Relaxed structures: Na4MgSi2Se6

A uniaxial stress strained Na4MgSi2Se6 along [100]. Positive strain is tensile. The atoms and the rest of the lattice relaxed, so that the only stress is the imposed one.

Na4MgSi2Se6 (C2), relaxed in HSE06 (VASP):
{"group": "C2", "cell": {"a": 7.66, "b": 11.852, "c": 7.069, "beta": 106.65}, "sites": [["Mg", "2b", 0, 0.8251, 0.5], ["Na", "2a", 0, 0.0016, 0], ["Na", "2a", 0, 0.3111, 0], ["Na", "2a", 0, 0.6358, 0], ["Na", "2b", 0, 0.465, 0.5], ["Se", "4c", 0.2278, 0.9853, 0.7286], ["Se", "4c", 0.2307, 0.8026, 0.2563], ["Se", "4c", 0.235, 0.66, 0.7134], ["Si", "4c", 0.1579, 0.1501, 0.5541]]}

Na4MgSi2Se6 (C2), relaxed in PBEsol (VASP):
{"group": "C2", "cell": {"a": 7.628, "b": 11.769, "c": 7.01, "beta": 106.57}, "sites": [["Mg", "2b", 0, 0.8248, 0.5], ["Na", "2a", 0, 0.0019, 0], ["Na", "2a", 0, 0.3119, 0], ["Na", "2a", 0, 0.6346, 0], ["Na", "2b", 0, 0.465, 0.5], ["Se", "4c", 0.2287, 0.9831, 0.7309], ["Se", "4c", 0.2298, 0.8046, 0.2525], ["Se", "4c", 0.2336, 0.6602, 0.7166], ["Si", "4c", 0.1588, 0.1503, 0.5551]]}

Na4MgSi2Se6 (C2), -1% uniaxial strain along [100], relaxed in HSE06 (VASP):
{"group": "C2", "cell": {"a": 7.582, "b": 11.876, "c": 7.083, "beta": 106.48}, "sites": [["Mg", "2b", 0, 0.8255, 0.5], ["Na", "2a", 0, 0.002, 0], ["Na", "2a", 0, 0.311, 0], ["Na", "2a", 0, 0.6362, 0], ["Na", "2b", 0, 0.4645, 0.5], ["Se", "4c", 0.2287, 0.9854, 0.7286], ["Se", "4c", 0.2309, 0.8024, 0.2568], ["Se", "4c", 0.2339, 0.66, 0.7132], ["Si", "4c", 0.1589, 0.1499, 0.5543]]}

Na4MgSi2Se6 (C2), -1% uniaxial strain along [100], relaxed in PBEsol (VASP):
{"group": "C2", "cell": {"a": 7.551, "b": 11.793, "c": 7.027, "beta": 106.44}, "sites": [["Mg", "2b", 0, 0.8253, 0.5], ["Na", "2a", 0, 0.0023, 0], ["Na", "2a", 0, 0.3118, 0], ["Na", "2a", 0, 0.6346, 0], ["Na", "2b", 0, 0.4645, 0.5], ["Se", "4c", 0.2295, 0.9833, 0.7308], ["Se", "4c", 0.2298, 0.8044, 0.2528], ["Se", "4c", 0.2326, 0.6602, 0.7163], ["Si", "4c", 0.1598, 0.1501, 0.5553]]}

Na4MgSi2Se6 (C2), -1% uniaxial strain along [100], relaxed in r2SCAN (VASP):
{"group": "C2", "cell": {"a": 7.561, "b": 11.853, "c": 7.058, "beta": 106.61}, "sites": [["Mg", "2b", 0, 0.8259, 0.5], ["Na", "2a", 0, 0.3103, 0], ["Na", "2a", 0, 0.6371, 0], ["Na", "2a", 0, 0.9976, 0], ["Na", "2b", 0, 0.467, 0.5], ["Se", "4c", 0.2311, 0.9851, 0.7309], ["Se", "4c", 0.2316, 0.804, 0.2561], ["Se", "4c", 0.2344, 0.6592, 0.7156], ["Si", "4c", 0.1595, 0.15, 0.5546]]}

Na4MgSi2Se6 (C2), -2% uniaxial strain along [100], relaxed in HSE06 (VASP):
{"group": "C2", "cell": {"a": 7.506, "b": 11.899, "c": 7.097, "beta": 106.34}, "sites": [["Mg", "2b", 0, 0.8258, 0.5], ["Na", "2a", 0, 0.0024, 0], ["Na", "2a", 0, 0.3116, 0], ["Na", "2a", 0, 0.6367, 0], ["Na", "2b", 0, 0.4641, 0.5], ["Se", "4c", 0.2295, 0.9855, 0.7287], ["Se", "4c", 0.2312, 0.8021, 0.2574], ["Se", "4c", 0.2329, 0.6599, 0.7132], ["Si", "4c", 0.1598, 0.1495, 0.5545]]}

Na4MgSi2Se6 (C2), -2% uniaxial strain along [100], relaxed in PBEsol (VASP):
{"group": "C2", "cell": {"a": 7.475, "b": 11.817, "c": 7.046, "beta": 106.32}, "sites": [["Mg", "2b", 0, 0.8259, 0.5], ["Na", "2a", 0, 0.0027, 0], ["Na", "2a", 0, 0.3116, 0], ["Na", "2a", 0, 0.6346, 0], ["Na", "2b", 0, 0.4639, 0.5], ["Se", "4c", 0.2298, 0.8042, 0.2531], ["Se", "4c", 0.2303, 0.9835, 0.7308], ["Se", "4c", 0.2315, 0.6602, 0.7159], ["Si", "4c", 0.1608, 0.1499, 0.5556]]}

Na4MgSi2Se6 (C2), -2% uniaxial strain along [100], relaxed in r2SCAN (VASP):
{"group": "C2", "cell": {"a": 7.485, "b": 11.88, "c": 7.073, "beta": 106.52}, "sites": [["Mg", "2b", 0, 0.8261, 0.5], ["Na", "2a", 0, 0.3122, 0], ["Na", "2a", 0, 0.6374, 0], ["Na", "2a", 0, 0.9997, 0], ["Na", "2b", 0, 0.4647, 0.5], ["Se", "4c", 0.2314, 0.8034, 0.2562], ["Se", "4c", 0.232, 0.9851, 0.7309], ["Se", "4c", 0.2335, 0.6591, 0.7155], ["Si", "4c", 0.1605, 0.1496, 0.5548]]}

Na4MgSi2Se6 (C2), -3% uniaxial strain along [100], relaxed in HSE06 (VASP):
{"group": "C2", "cell": {"a": 7.429, "b": 11.926, "c": 7.114, "beta": 106.22}, "sites": [["Mg", "2b", 0, 0.8266, 0.5], ["Na", "2a", 0, 0.0024, 0], ["Na", "2a", 0, 0.3108, 0], ["Na", "2a", 0, 0.6357, 0], ["Na", "2b", 0, 0.4634, 0.5], ["Se", "4c", 0.2302, 0.9859, 0.7285], ["Se", "4c", 0.2308, 0.802, 0.2571], ["Se", "4c", 0.2318, 0.6602, 0.7128], ["Si", "4c", 0.1609, 0.1497, 0.5548]]}

Na4MgSi2Se6 (C2), -3% uniaxial strain along [100], relaxed in PBEsol (VASP):
{"group": "C2", "cell": {"a": 7.399, "b": 11.843, "c": 7.067, "beta": 106.24}, "sites": [["Mg", "2b", 0, 0.8265, 0.5], ["Na", "2a", 0, 0.0031, 0], ["Na", "2a", 0, 0.3115, 0], ["Na", "2a", 0, 0.6347, 0], ["Na", "2b", 0, 0.4633, 0.5], ["Se", "4c", 0.2297, 0.804, 0.2534], ["Se", "4c", 0.2305, 0.6602, 0.7154], ["Se", "4c", 0.2311, 0.9837, 0.7309], ["Si", "4c", 0.1618, 0.1498, 0.556]]}

Na4MgSi2Se6 (C2), -3% uniaxial strain along [100], relaxed in r2SCAN (VASP):
{"group": "C2", "cell": {"a": 7.408, "b": 11.906, "c": 7.088, "beta": 106.4}, "sites": [["Mg", "2b", 0, 0.8268, 0.5], ["Na", "2a", 0, 0.3123, 0], ["Na", "2a", 0, 0.6366, 0], ["Na", "2a", 0, 0.9999, 0], ["Na", "2b", 0, 0.4638, 0.5], ["Se", "4c", 0.2312, 0.8032, 0.2561], ["Se", "4c", 0.2325, 0.6593, 0.7153], ["Se", "4c", 0.2326, 0.9854, 0.7307], ["Si", "4c", 0.1615, 0.1496, 0.555]]}

Na4MgSi2Se6 (C2), -3% uniaxial strain along [100], other dimensions held, relaxed in HSE06 (VASP):
{"group": "C2", "cell": {"a": 7.429, "b": 11.852, "c": 7.051, "beta": 106.18}, "sites": [["Mg", "2b", 0, 0.8264, 0.5], ["Na", "2a", 0, 0.0014, 0], ["Na", "2a", 0, 0.3115, 0], ["Na", "2a", 0, 0.6357, 0], ["Na", "2b", 0, 0.4641, 0.5], ["Se", "4c", 0.2305, 0.9852, 0.7298], ["Se", "4c", 0.2312, 0.8029, 0.2557], ["Se", "4c", 0.232, 0.66, 0.7146], ["Si", "4c", 0.1608, 0.1497, 0.5551]]}

Na4MgSi2Se6 (C2), -3% uniaxial strain along [100], other dimensions held, relaxed in PBEsol (VASP):
{"group": "C2", "cell": {"a": 7.399, "b": 11.769, "c": 6.993, "beta": 106.1}, "sites": [["Mg", "2b", 0, 0.8262, 0.5], ["Na", "2a", 0, 0.0028, 0], ["Na", "2a", 0, 0.3119, 0], ["Na", "2a", 0, 0.6343, 0], ["Na", "2b", 0, 0.4637, 0.5], ["Se", "4c", 0.2301, 0.8048, 0.2514], ["Se", "4c", 0.2305, 0.6601, 0.7176], ["Se", "4c", 0.2313, 0.983, 0.7322], ["Si", "4c", 0.1616, 0.1499, 0.5563]]}

Na4MgSi2Se6 (C2), -3% uniaxial strain along [100], other dimensions held, relaxed in r2SCAN (VASP):
{"group": "C2", "cell": {"a": 7.408, "b": 11.831, "c": 7.028, "beta": 106.33}, "sites": [["Mg", "2b", 0, 0.8266, 0.5], ["Na", "2a", 0, 0.3125, 0], ["Na", "2a", 0, 0.6365, 0], ["Na", "2a", 0, 0.9991, 0], ["Na", "2b", 0, 0.4647, 0.5], ["Se", "4c", 0.2316, 0.8041, 0.2547], ["Se", "4c", 0.2326, 0.6591, 0.717], ["Se", "4c", 0.2328, 0.9847, 0.732], ["Si", "4c", 0.1614, 0.1497, 0.5553]]}
